Relaxed structures: In2GaAlP4

In In2GaAlP4, one P atom in 16 (site 3 of 8) was replaced by S, Ge or As. All runs used one cell of 32 atoms, in which the atoms and the lattice relaxed.

In2GaAlP4 (Pm), relaxed in r2SCAN:
{"group": "Pm", "cell": {"a": 6.978, "b": 4.012, "c": 13.305, "beta": 99.83}, "sites": [["Al", "1a", 0.0064, 0, 0.5022], ["Al", "1b", 0.2511, 0.5, 0.7498], ["Ga", "1a", 0.2499, 0, 0.2495], ["Ga", "1a", 0.4925, 0, 0.9978], ["In", "1a", 0.7524, 0, 0.7503], ["In", "1b", 0.0046, 0.5, 0.0023], ["In", "1b", 0.4965, 0.5, 0.4971], ["In", "1b", 0.7491, 0.5, 0.2502], ["P", "1a", 0.0795, 0, 0.6862], ["P", "1a", 0.2958, 0, 0.4294], ["P", "1a", 0.543, 0, 0.1808], ["P", "1a", 0.7979, 0, 0.9432], ["P", "1b", 0.0796, 0.5, 0.1942], ["P", "1b", 0.3225, 0.5, 0.9322], ["P", "1b", 0.5477, 0.5, 0.6889], ["P", "1b", 0.8313, 0.5, 0.4459]]}

In2GaAlP4 (Pm), relaxed in PBEsol:
{"group": "Pm", "cell": {"a": 6.95, "b": 4.0, "c": 13.259, "beta": 99.85}, "sites": [["Al", "1a", 0.2506, 0, 0.75], ["Al", "1b", 0.0058, 0.5, 0.5021], ["Ga", "1b", 0.25, 0.5, 0.2494], ["Ga", "1b", 0.4928, 0.5, 0.9979], ["In", "1a", 0.005, 0, 0.0022], ["In", "1a", 0.496, 0, 0.4971], ["In", "1a", 0.7493, 0, 0.2501], ["In", "1b", 0.7523, 0.5, 0.7503], ["P", "1a", 0.0797, 0, 0.1941], ["P", "1a", 0.3231, 0, 0.9326], ["P", "1a", 0.548, 0, 0.6888], ["P", "1a", 0.8304, 0, 0.4456], ["P", "1b", 0.079, 0.5, 0.6863], ["P", "1b", 0.2959, 0.5, 0.4294], ["P", "1b", 0.5437, 0.5, 0.1809], ["P", "1b", 0.7984, 0.5, 0.9432]]}

In2GaAlP4 (Pm), relaxed in r2SCAN+rVV10:
{"group": "Pm", "cell": {"a": 6.958, "b": 4.0, "c": 13.266, "beta": 99.83}, "sites": [["Al", "1a", 0.251, 0, 0.7499], ["Al", "1b", 0.0064, 0.5, 0.5022], ["Ga", "1b", 0.2498, 0.5, 0.2495], ["Ga", "1b", 0.4923, 0.5, 0.9979], ["In", "1a", 0.0047, 0, 0.0023], ["In", "1a", 0.4966, 0, 0.497], ["In", "1a", 0.749, 0, 0.2501], ["In", "1b", 0.7527, 0.5, 0.7504], ["P", "1a", 0.0796, 0, 0.1942], ["P", "1a", 0.3227, 0, 0.9323], ["P", "1a", 0.5478, 0, 0.6889], ["P", "1a", 0.8313, 0, 0.4458], ["P", "1b", 0.0796, 0.5, 0.6863], ["P", "1b", 0.2958, 0.5, 0.4293], ["P", "1b", 0.5429, 0.5, 0.1808], ["P", "1b", 0.7977, 0.5, 0.9433]]}

In2GaAlP4 (Pm), relaxed in HSE06:
{"group": "Pm", "cell": {"a": 6.975, "b": 4.012, "c": 13.313, "beta": 99.85}, "sites": [["Al", "1a", 0.251, 0, 0.7497], ["Al", "1b", 0.0063, 0.5, 0.5023], ["Ga", "1b", 0.2498, 0.5, 0.2496], ["Ga", "1b", 0.493, 0.5, 0.9977], ["In", "1a", 0.0046, 0, 0.0021], ["In", "1a", 0.4963, 0, 0.4973], ["In", "1a", 0.7493, 0, 0.2504], ["In", "1b", 0.7522, 0.5, 0.7502], ["P", "1a", 0.0788, 0, 0.1938], ["P", "1a", 0.3222, 0, 0.9322], ["P", "1a", 0.5479, 0, 0.6889], ["P", "1a", 0.8307, 0, 0.4458], ["P", "1b", 0.0791, 0.5, 0.6862], ["P", "1b", 0.296, 0.5, 0.4299], ["P", "1b", 0.544, 0.5, 0.1812], ["P", "1b", 0.7988, 0.5, 0.9428]]}

S substituting for P (site 3 of 8) in In2GaAlP4 (Pm), 1 in 16, relaxed in r2SCAN:
32
Lattice="0 -8.0477 0 7.0046 -4.0238 -0.0046 -2.3434 4.0238 13.099" pbc="T T T"
Ga 3.573 -10.06 0.02
Ga 3.554 -6.036 0.034
P 1.29 -6.036 0.731
P 1.3 -2.012 0.704
P 4.6 -8.038 0.892
P 4.6 -4.034 0.892
In 1.143 -6.036 3.249
In 1.272 -2.012 3.212
Al 4.63 -8.09 3.266
Al 4.63 -3.981 3.266
P 5.717 -10.06 4.114
P 2.45 -8.025 4.092
S 5.672 -6.036 4.133
P 2.45 -4.047 4.092
Al 5.772 -2.012 6.525
Al 5.758 -6.036 6.559
In 2.332 -4.012 6.61
In 2.332 -0.012 6.61
P -0.137 -4.016 7.242
P -0.137 -0.008 7.242
P 3.575 -6.036 7.459
P 3.591 -2.012 7.481
Ga 3.501 -6.036 9.827
In -0.002 -4.021 9.829
Ga 3.497 -2.012 9.849
In -0.002 -0.003 9.829
P 4.563 -8.045 10.542
P 4.563 -4.026 10.542
P 1.291 -6.036 10.707
P 1.283 -2.012 10.73
In 4.638 -4.028 13.059
In 4.638 0.004 13.059

S substituting for P (site 3 of 8) in In2GaAlP4 (Pm), 1 in 16, relaxed in PBEsol:
32
Lattice="0 -8.0238 0 6.974 -4.0119 -0.0044 -2.3327 4.0119 13.0551" pbc="T T T"
Ga 3.552 -10.03 0.019
Ga 3.535 -6.018 0.03
P 1.278 -6.018 0.729
P 1.285 -2.006 0.702
P 4.573 -8.015 0.883
P 4.573 -4.021 0.883
In 1.137 -6.018 3.237
In 1.276 -2.006 3.201
Al 4.619 -8.062 3.253
Al 4.619 -3.974 3.253
P 5.697 -10.03 4.1
P 2.438 -7.997 4.082
S 5.668 -6.018 4.11
P 2.438 -4.038 4.082
Al 5.738 -6.018 6.533
Al 5.752 -2.006 6.506
In 2.325 -4 6.59
In 2.325 -0.012 6.59
P -0.131 -4.005 7.223
P -0.131 -0.007 7.223
P 3.558 -6.018 7.436
P 3.575 -2.006 7.459
Ga 3.483 -6.018 9.797
In -0.003 -4.01 9.796
Ga 3.479 -2.006 9.82
In -0.003 -0.002 9.796
P 4.542 -8.021 10.507
P 4.542 -4.014 10.507
P 1.279 -6.018 10.673
P 1.271 -2.006 10.692
In 4.612 -4.017 13.016
In 4.612 0.005 13.016

S substituting for P (site 3 of 8) in In2GaAlP4 (Pm), 1 in 16, relaxed in r2SCAN+rVV10:
32
Lattice="0 -8.021 0 6.9822 -4.0105 -0.0053 -2.3372 4.0105 13.056" pbc="T T T"
Ga 3.562 -10.026 0.02
Ga 3.544 -6.016 0.032
P 1.288 -6.016 0.728
P 1.297 -2.005 0.702
P 4.585 -8.011 0.888
P 4.585 -4.021 0.888
In 1.136 -6.016 3.239
In 1.263 -2.005 3.203
Al 4.616 -8.062 3.255
Al 4.616 -3.97 3.255
P 5.698 -10.026 4.1
P 2.441 -7.997 4.079
S 5.658 -6.016 4.115
P 2.441 -4.034 4.079
Al 5.74 -6.016 6.536
Al 5.753 -2.005 6.504
In 2.322 -3.998 6.59
In 2.322 -0.012 6.59
P -0.138 -4.003 7.218
P -0.138 -0.007 7.218
P 3.562 -6.016 7.434
P 3.578 -2.005 7.457
Ga 3.489 -6.016 9.793
In -0.002 -4.008 9.796
Ga 3.485 -2.005 9.816
In -0.002 -0.002 9.796
P 4.547 -8.019 10.506
P 4.547 -4.013 10.506
P 1.287 -6.016 10.673
P 1.279 -2.005 10.694
In 4.621 -4.015 13.016
In 4.621 0.005 13.016

S substituting for P (site 3 of 8) in In2GaAlP4 (Pm), 1 in 16, relaxed in HSE06:
32
Lattice="0 -8.0273 0 6.9927 -4.0136 -0.0056 -2.3412 4.0136 13.1211" pbc="T T T"
Ga 3.557 -10.034 0.012
Ga 3.546 -6.02 0.03
P 1.296 -2.007 0.723
P 1.282 -6.02 0.752
P 4.594 -8.024 0.899
P 4.594 -4.017 0.899
In 1.259 -2.007 3.228
Al 4.624 -8.08 3.278
In 1.147 -6.02 3.274
Al 4.624 -3.961 3.278
P 5.716 -10.034 4.121
P 2.446 -8.013 4.097
S 5.646 -6.02 4.145
P 2.446 -4.028 4.097
Al 5.771 -2.007 6.529
Al 5.744 -6.02 6.557
In 2.33 -4.005 6.608
In 2.33 -0.009 6.608
P -0.132 -4.002 7.252
P -0.132 -0.011 7.252
P 3.569 -6.02 7.468
P 3.586 -2.007 7.485
Ga 3.49 -6.02 9.832
In -0.004 -4.009 9.827
In -0.004 -0.005 9.827
Ga 3.489 -2.007 9.855
P 4.56 -8.024 10.571
P 4.56 -4.017 10.571
P 1.28 -6.02 10.711
P 1.273 -2.007 10.743
In 4.63 -4.015 13.09
In 4.63 0.001 13.09

Ge substituting for P (site 3 of 8) in In2GaAlP4 (Pm), 1 in 16, spin-polarized, relaxed in r2SCAN:
32
Lattice="0 -8.0559 0 6.9524 -4.028 0.004 -2.3102 4.028 13.22" pbc="T T T"
Ga 3.524 -6.042 0.024
P 1.287 -2.014 0.741
P 1.273 -6.042 0.756
P 4.543 -8.076 0.865
P 4.543 -4.008 0.865
Al 4.64 -8.123 3.249
Al 4.64 -3.961 3.249
In 1.162 -6.042 3.293
In 1.117 -2.014 3.266
P 2.438 -8.062 4.119
P 2.438 -4.022 4.119
P 5.694 -10.07 4.161
Ge 5.6 -6.042 4.209
Al 5.763 -2.014 6.598
In 2.346 -8.055 6.65
Al 5.752 -6.042 6.668
In 2.346 -4.029 6.65
P -0.098 -4.039 7.359
P -0.098 0.011 7.359
P 3.557 -6.042 7.589
P 3.578 -2.014 7.553
Ga 3.471 -6.042 9.938
In 0.02 -4.032 9.916
Ga 3.484 -2.014 9.925
In 0.02 0.004 9.916
P 4.538 -8.055 10.661
P 4.538 -4.029 10.661
P 1.278 -6.042 10.83
P 1.283 -2.014 10.837
Ga 1.214 -6.042 13.202
In 4.619 -4.026 13.183
In 4.619 -0.002 13.183

Ge substituting for P (site 3 of 8) in In2GaAlP4 (Pm), 1 in 16, spin-polarized, relaxed in PBEsol:
32
Lattice="0 -8.0317 0 6.9196 -4.0159 0.0015 -2.3042 4.0159 13.1824" pbc="T T T"
Ga 3.505 -6.024 0.019
P 1.277 -2.008 0.746
P 1.262 -6.024 0.757
P 4.517 -8.052 0.853
P 4.517 -3.995 0.853
Al 4.622 -8.101 3.23
Al 4.622 -3.947 3.23
In 1.161 -6.024 3.284
In 1.103 -2.008 3.26
P 5.672 -10.04 4.148
P 2.424 -8.042 4.107
P 2.424 -4.006 4.107
Ge 5.564 -6.024 4.198
In 2.338 -8.031 6.628
In 2.338 -4.017 6.628
Al 5.738 -2.008 6.577
Al 5.728 -6.024 6.651
P -0.093 -4.027 7.341
P -0.093 0.011 7.341
P 3.559 -2.008 7.532
P 3.537 -6.024 7.568
Ga 3.449 -6.024 9.911
In 0.015 -4.019 9.886
Ga 3.463 -2.008 9.897
In 0.015 0.004 9.886
P 4.513 -8.03 10.63
P 4.513 -4.017 10.63
P 1.262 -6.024 10.796
P 1.268 -2.008 10.804
In 4.592 -4.013 13.144
In 4.592 -0.003 13.144
Ga 1.201 -6.024 13.158

Ge substituting for P (site 3 of 8) in In2GaAlP4 (Pm), 1 in 16, spin-polarized, relaxed in r2SCAN+rVV10:
32
Lattice="0 -8.0316 0 6.9321 -4.0158 0.0044 -2.3027 4.0158 13.1794" pbc="T T T"
Ga 3.516 -6.024 0.024
P 1.284 -2.008 0.739
P 1.271 -6.024 0.753
P 4.53 -8.052 0.861
P 4.53 -3.996 0.861
Al 4.628 -8.099 3.239
Al 4.628 -3.949 3.239
In 1.16 -6.024 3.283
In 1.106 -2.008 3.257
P 5.679 -10.04 4.149
P 2.429 -8.041 4.105
P 2.429 -4.006 4.105
Ge 5.578 -6.024 4.197
In 2.339 -8.031 6.629
Al 5.737 -6.024 6.648
In 2.339 -4.016 6.629
Al 5.748 -2.008 6.578
P -0.096 -4.027 7.337
P -0.096 0.011 7.337
P 3.568 -2.008 7.531
P 3.547 -6.024 7.566
Ga 3.462 -6.024 9.909
In 0.021 -4.019 9.887
Ga 3.475 -2.008 9.895
In 0.021 0.004 9.887
P 4.526 -8.031 10.628
P 4.526 -4.017 10.628
P 1.275 -6.024 10.797
P 1.281 -2.008 10.805
In 4.607 -4.014 13.143
In 4.607 -0.002 13.143
Ga 1.213 -6.024 13.161

As substituting for P (site 3 of 8) in In2GaAlP4 (Pm), 1 in 16, relaxed in r2SCAN:
32
Lattice="0 -8.043 0 6.9917 -4.0215 0.0159 -2.3006 4.0215 13.1353" pbc="T T T"
Ga 3.54 -10.054 0.016
Ga 3.54 -6.032 0.036
P 1.28 -6.032 0.747
P 1.286 -2.011 0.733
P 4.574 -8.051 0.887
P 4.574 -4.013 0.887
Al 4.64 -8.084 3.277
In 1.159 -6.032 3.278
Al 4.64 -3.981 3.277
In 1.193 -2.011 3.263
P 5.717 -10.054 4.138
P 2.444 -8.041 4.095
As 5.712 -6.032 4.139
P 2.444 -4.023 4.095
In 2.368 -8.045 6.614
Al 5.809 -6.032 6.616
In 2.368 -4.02 6.614
Al 5.801 -2.011 6.56
P -0.087 -4.029 7.296
P -0.087 0.008 7.296
P 3.605 -6.032 7.517
P 3.611 -2.011 7.508
Ga 3.516 -6.032 9.874
In 0.031 -4.024 9.861
Ga 3.519 -2.011 9.873
In 0.031 0.002 9.861
P 4.581 -8.043 10.601
P 4.581 -4.022 10.601
P 1.311 -6.032 10.763
P 1.31 -2.011 10.769
In 4.662 -4.021 13.122
In 4.662 0 13.122

As substituting for P (site 3 of 8) in In2GaAlP4 (Pm), 1 in 16, relaxed in PBEsol:
32
Lattice="0 -8.0203 0 6.9638 -4.0101 0.0143 -2.2943 4.0101 13.0908" pbc="T T T"
Ga 3.524 -10.025 0.012
Ga 3.524 -6.015 0.034
P 1.27 -6.015 0.745
P 1.277 -2.005 0.732
P 4.552 -8.029 0.876
P 4.552 -4.002 0.876
Al 4.624 -8.063 3.26
In 1.155 -6.015 3.266
Al 4.624 -3.967 3.26
In 1.188 -2.005 3.251
P 5.699 -10.025 4.122
P 2.432 -8.018 4.081
As 5.689 -6.015 4.123
P 2.432 -4.012 4.081
Al 5.781 -2.005 6.537
In 2.361 -8.022 6.59
Al 5.789 -6.015 6.596
In 2.361 -4.008 6.59
P -0.082 -4.019 7.275
P -0.082 0.009 7.275
P 3.588 -6.015 7.492
P 3.595 -2.005 7.483
Ga 3.498 -6.015 9.842
In 0.027 -4.013 9.828
Ga 3.501 -2.005 9.841
In 0.027 0.002 9.828
P 4.56 -8.02 10.565
P 4.56 -4.011 10.565
P 1.298 -6.015 10.724
P 1.298 -2.005 10.731
In 4.638 -4.01 13.077
In 4.638 0 13.077

As substituting for P (site 3 of 8) in In2GaAlP4 (Pm), 1 in 16, relaxed in r2SCAN+rVV10:
32
Lattice="0 -8.0188 0 6.9715 -4.0094 0.016 -2.2936 4.0094 13.0959" pbc="T T T"
Ga 3.531 -10.023 0.015
Ga 3.531 -6.014 0.035
P 1.277 -6.014 0.743
P 1.284 -2.005 0.729
P 4.559 -8.027 0.883
P 4.559 -4.001 0.883
Al 4.628 -8.059 3.266
In 1.154 -6.014 3.268
Al 4.628 -3.969 3.266
In 1.188 -2.005 3.252
P 5.701 -10.024 4.126
P 2.437 -8.017 4.083
As 5.695 -6.014 4.126
P 2.437 -4.011 4.083
Al 5.785 -2.005 6.541
In 2.361 -8.021 6.595
Al 5.793 -6.014 6.597
In 2.361 -4.008 6.595
P -0.086 -4.017 7.275
P -0.086 0.008 7.275
P 3.594 -6.014 7.496
P 3.601 -2.005 7.487
Ga 3.507 -6.014 9.845
In 0.031 -4.012 9.833
Ga 3.509 -2.005 9.844
In 0.031 0.002 9.833
P 4.568 -8.018 10.569
P 4.568 -4.01 10.569
P 1.308 -6.014 10.73
P 1.307 -2.005 10.737
In 4.648 -4.009 13.083
In 4.648 0 13.083

As substituting for P (site 3 of 8) in In2GaAlP4 (Pm), 1 in 16, relaxed in HSE06:
32
Lattice="0 -8.0437 0 6.9885 -4.0219 0.0142 -2.3027 4.0219 13.1439" pbc="T T T"
Ga 3.535 -10.055 0.015
Ga 3.534 -6.033 0.036
P 1.278 -2.011 0.739
P 1.271 -6.033 0.753
P 4.573 -8.052 0.885
P 4.573 -4.013 0.885
Al 4.638 -8.086 3.277
In 1.159 -6.033 3.282
Al 4.638 -3.98 3.277
In 1.193 -2.011 3.267
P 5.717 -10.055 4.139
P 2.441 -8.042 4.097
As 5.711 -6.033 4.14
P 2.441 -4.024 4.097
In 2.368 -8.046 6.614
Al 5.806 -6.033 6.619
In 2.368 -4.02 6.614
Al 5.798 -2.011 6.561
P -0.085 -4.03 7.302
P -0.085 0.008 7.302
P 3.601 -6.033 7.516
P 3.608 -2.011 7.507
Ga 3.513 -6.033 9.879
In 0.027 -4.024 9.864
Ga 3.515 -2.011 9.878
In 0.027 0.002 9.864
P 4.581 -8.043 10.612
P 4.581 -4.022 10.612
P 1.301 -6.033 10.764
P 1.3 -2.011 10.77
In 4.657 -4.022 13.131
In 4.657 0 13.131
